Trigonal Ti3W3Al2 from first principles

This crystal was modelled from Ta3W3Al2 (R32; itself made from Nb3Mo3Al2 by substitution) by replacing Ta by Ti.

Method
We optimised the atoms and lattice with plane-wave PBEsol in our DFT code, keeping the symmetry. For comparison we relaxed it with PBE (VASP).

Computing times, on virtual CPUs of a shared Intel Xeon (Granite Rapids) server
Method | k-points | One run
PBEsol (our DFT code) | 7×7×7 | 85 s on 1 CPU
PBE (VASP) | 7×7×7 | not given
One run is the wall time to compute the 8-atom cell from scratch, at fixed geometry with those k-points, plus any analysis of its bands, orbitals and charges, which differs between methods.

The density of states is a broadened average over interpolated bands, and can be 20% or more from the value at the Fermi level itself.

Structure
The crystal is trigonal (R32). Its primitive cell in JSON:
{"lattice_angstrom": [[3.5431, 2.0456, 2.8455], [-3.5431, 2.0456, 2.8455], [0.0, -4.0912, 2.8455]], "species": ["Al", "Al", "Ti", "Ti", "Ti", "W", "W", "W"], "fractional": [[0.7502, 0.7502, 0.7502], [0.2498, 0.2498, 0.2498], [0.2347, 0.7653, 0.5], [0.7653, 0.5, 0.2347], [0.5, 0.2347, 0.7653], [0.2506, 0.7494, 0.0], [0.7494, 0.0, 0.2506], [0.0, 0.2506, 0.7494]]}

Stability
At 0 K, PBEsol finds no imaginary vibration in a supercell of 64 atoms.

Properties
Property | PBEsol | PBE
Formation energy (eV/atom) | −0.158 | −0.145
Volume per atom (Å³) | 15.47 | 15.88
Bulk modulus (GPa) | 183 | n/a
Density of states at E_F (states/eV per atom) | 1.11 | 1.13
Shear modulus (GPa) | 69 | n/a
Debye temperature from elasticity (K) | 352 | n/a
Highest phonon at Γ (cm⁻¹) | 338 | n/a

It has no band gap in PBEsol, and the states at the Fermi level are mainly Ti d and W d. The force field EAM disagrees on the volume per atom, giving 17.38 Å³.